Relaxed structures: MnNi3

In MnNi3, one Mn atom in 8 was replaced by Li or Au. All runs used one cell of 32 atoms, in which the atoms and the lattice relaxed.

Li substituting for Mn in MnNi3 (Pm-3m), 1 in 8, spin-polarized, relaxed in r2SCAN:
{"group": "Pm-3m", "cell": {"a": 7.079}, "sites": [["Li", "1a", 0, 0, 0], ["Mn", "1b", 0.5, 0.5, 0.5], ["Mn", "3c", 0, 0.5, 0.5], ["Mn", "3d", 0, 0, 0.5], ["Ni", "12i", 0, 0.2486, 0.2486], ["Ni", "12j", 0.2495, 0.2495, 0.5]]}

Li substituting for Mn in MnNi3 (Pm-3m), 1 in 8, spin-polarized, relaxed in PBEsol:
{"group": "Pm-3m", "cell": {"a": 6.993}, "sites": [["Li", "1a", 0, 0, 0], ["Mn", "1b", 0.5, 0.5, 0.5], ["Mn", "3c", 0, 0.5, 0.5], ["Mn", "3d", 0, 0, 0.5], ["Ni", "12i", 0, 0.2495, 0.2495], ["Ni", "12j", 0.2496, 0.2496, 0.5]]}

Li substituting for Mn in MnNi3 (Pm-3m), 1 in 8, spin-polarized, relaxed in r2SCAN+rVV10:
{"group": "Pm-3m", "cell": {"a": 7.053}, "sites": [["Li", "1a", 0, 0, 0], ["Mn", "1b", 0.5, 0.5, 0.5], ["Mn", "3c", 0, 0.5, 0.5], ["Mn", "3d", 0, 0, 0.5], ["Ni", "12i", 0, 0.2485, 0.2485], ["Ni", "12j", 0.2495, 0.2495, 0.5]]}

Au substituting for Mn in MnNi3 (Pm-3m), 1 in 8, spin-polarized, relaxed in r2SCAN:
{"group": "Pm-3m", "cell": {"a": 7.13}, "sites": [["Au", "1a", 0, 0, 0], ["Mn", "1b", 0.5, 0.5, 0.5], ["Mn", "3c", 0, 0.5, 0.5], ["Mn", "3d", 0, 0, 0.5], ["Ni", "12i", 0, 0.2539, 0.2539], ["Ni", "12j", 0.2507, 0.2507, 0.5]]}

Au substituting for Mn in MnNi3 (Pm-3m), 1 in 8, spin-polarized, relaxed in PBEsol:
{"group": "Pm-3m", "cell": {"a": 7.044}, "sites": [["Au", "1a", 0, 0, 0], ["Mn", "1b", 0.5, 0.5, 0.5], ["Mn", "3c", 0, 0.5, 0.5], ["Mn", "3d", 0, 0, 0.5], ["Ni", "12i", 0, 0.2559, 0.2559], ["Ni", "12j", 0.2512, 0.2512, 0.5]]}

Au substituting for Mn in MnNi3 (Pm-3m), 1 in 8, spin-polarized, relaxed in r2SCAN+rVV10:
{"group": "Pm-3m", "cell": {"a": 7.104}, "sites": [["Au", "1a", 0, 0, 0], ["Mn", "1b", 0.5, 0.5, 0.5], ["Mn", "3c", 0, 0.5, 0.5], ["Mn", "3d", 0, 0, 0.5], ["Ni", "12i", 0, 0.2538, 0.2538], ["Ni", "12j", 0.2507, 0.2507, 0.5]]}
